Relaxed structures: BeZnO2

In BeZnO2, every O atom was replaced by S or Se. Each began in the structure of BeZnO2, and the atoms and the lattice relaxed within its symmetry.

BeZnSe2 (I-42d), relaxed in PBE (VASP):
{"group": "I-42d", "cell": {"a": 5.481, "c": 10.789}, "sites": [["Be", "4a", 0, 0, 0], ["Se", "8d", 0.2159, 0.75, 0.125], ["Zn", "4b", 0, 0, 0.5]]}
